Computed properties of Ti3NbCo2 (P4/mmm)

Ti3NbCo2 was derived from Ti3MoCo2 (P4/mmm) by replacing Mo by Nb.

How was it computed?
We optimised the atoms and lattice with plane-wave PBEsol in our DFT code, keeping the symmetry. For comparison we relaxed it with the hybrid HSE06 (our DFT code), the machine-learned potential PET-OMat-S and r2SCAN (our DFT code).

Computing times, on virtual CPUs of a shared AMD EPYC server
Method | k-points | One run
PBEsol (our DFT code) | 13×13×4 | 32 s on 1 CPU
r2SCAN (our DFT code) | 13×13×4 | 36 s on 1 CPU
r2SCAN-L (VASP) | 13×13×4 | not given
HSE06 (our DFT code) | 11×11×3 | 60 s on 4 CPUs
PET-OMat-S | n/a | under 1 s on 1 CPU
One run is the wall time to compute the 6-atom cell from scratch, at fixed geometry with those k-points, plus any analysis of its bands, orbitals and charges, which differs between methods.

The properties listed below are for a state with no moment on Co. HSE06 tends to make a metal's bands too wide and its moments too large, so a GGA is often nearer to measurement. The density of states is a broadened average over interpolated bands, and can be 20% or more from the value at the Fermi level itself.

Where are the atoms?
The crystal is tetragonal (P4/mmm). Its primitive cell in fractional coordinates:
a, b, c = 2.987, 2.987, 9.451 Å; α, β, γ = 90°, 90°, 90°
Ti 0 0 0
Ti 0 0 0.3034
Ti 0 0 0.6966
Co 0.5 0.5 0.1491
Co 0.5 0.5 0.8509
Nb 0.5 0.5 0.5

What is known of its stability?
At 0 K, PBEsol finds no imaginary vibration at the zone centre, though HSE06 finds almost no stiffness against one strain.

What does the calculation predict?
Formation energy (eV/atom): PBEsol gives −0.266, HSE06 gives −0.037, PET-OMat-S gives −0.252, r2SCAN gives −0.178
Volume per atom (Å³): PBEsol gives 14.06, HSE06 gives 14.29, PET-OMat-S gives 14.67, r2SCAN gives 14.40
Bulk modulus (GPa): PBEsol gives 175, PET-OMat-S gives 149, r2SCAN gives 171
Density of states at E_F (states/eV per atom): PBEsol gives 0.97, HSE06 gives 0.70, r2SCAN gives 0.95
Shear modulus (GPa): PBEsol gives 52, PET-OMat-S gives 43, r2SCAN gives 55
Debye temperature from elasticity (K): PBEsol gives 378, PET-OMat-S gives 349, r2SCAN gives 390

It has no band gap in PBEsol, and the states at the Fermi level are mainly Ti d and Co d. It has none in HSE06 either.